Relaxed structures: Mg2Zn2S3Se

Biaxial strain was applied to Mg2Zn2S3Se in the (0001) plane. Positive strain is tensile. Indices refer to the conventional cell of the ordered crystal (P3m1). The atoms and the rest of the lattice relaxed, so that the only stress is the imposed one.

Mg2Zn2S3Se (P3m1), -1.6% biaxial strain in the (0001) plane, relaxed in PBEsol (VASP):
{"group": "P3m1", "cell": {"a": 3.881, "c": 13.026}, "sites": [["Mg", "1b", "1/3", "2/3", 0.0017], ["Mg", "1c", "2/3", "1/3", 0.7463], ["S", "1b", "1/3", "2/3", 0.8142], ["S", "1c", "2/3", "1/3", 0.0682], ["S", "1c", "2/3", "1/3", 0.558], ["Se", "1b", "1/3", "2/3", 0.3142], ["Zn", "1b", "1/3", "2/3", 0.5017], ["Zn", "1c", "2/3", "1/3", 0.2456]]}

Mg2Zn2S3Se (P3m1), -0.8% biaxial strain in the (0001) plane, relaxed in PBEsol (VASP):
{"group": "P3m1", "cell": {"a": 3.912, "c": 12.946}, "sites": [["Mg", "1b", "1/3", "2/3", 0.0023], ["Mg", "1c", "2/3", "1/3", 0.7472], ["S", "1b", "1/3", "2/3", 0.8135], ["S", "1c", "2/3", "1/3", 0.0673], ["S", "1c", "2/3", "1/3", 0.5576], ["Se", "1b", "1/3", "2/3", 0.3134], ["Zn", "1b", "1/3", "2/3", 0.5025], ["Zn", "1c", "2/3", "1/3", 0.2461]]}

Mg2Zn2S3Se (P3m1), +0.8% biaxial strain in the (0001) plane, relaxed in PBEsol (VASP):
{"group": "P3m1", "cell": {"a": 3.975, "c": 12.782}, "sites": [["Mg", "1b", "1/3", "2/3", 0.0037], ["Mg", "1c", "2/3", "1/3", 0.7491], ["S", "1b", "1/3", "2/3", 0.8122], ["S", "1c", "2/3", "1/3", 0.0653], ["S", "1c", "2/3", "1/3", 0.5568], ["Se", "1b", "1/3", "2/3", 0.312], ["Zn", "1b", "1/3", "2/3", 0.5041], ["Zn", "1c", "2/3", "1/3", 0.247]]}

Mg2Zn2S3Se (P3m1), +1.6% biaxial strain in the (0001) plane, relaxed in PBEsol (VASP):
{"group": "P3m1", "cell": {"a": 4.007, "c": 12.701}, "sites": [["Mg", "1b", "1/3", "2/3", 0.0044], ["Mg", "1c", "2/3", "1/3", 0.7501], ["S", "1b", "1/3", "2/3", 0.8115], ["S", "1c", "2/3", "1/3", 0.0642], ["S", "1c", "2/3", "1/3", 0.5564], ["Se", "1b", "1/3", "2/3", 0.3112], ["Zn", "1b", "1/3", "2/3", 0.5048], ["Zn", "1c", "2/3", "1/3", 0.2474]]}

Mg2Zn2S3Se (P3m1), +1.6% biaxial strain in the (0001) plane, other dimensions held, relaxed in PBEsol (VASP):
{"group": "P3m1", "cell": {"a": 4.007, "c": 12.864}, "sites": [["Mg", "1b", "1/3", "2/3", 0.0039], ["Mg", "1c", "2/3", "1/3", 0.7493], ["S", "1b", "1/3", "2/3", 0.8122], ["S", "1c", "2/3", "1/3", 0.0654], ["S", "1c", "2/3", "1/3", 0.5567], ["Se", "1b", "1/3", "2/3", 0.3117], ["Zn", "1b", "1/3", "2/3", 0.5038], ["Zn", "1c", "2/3", "1/3", 0.2471]]}
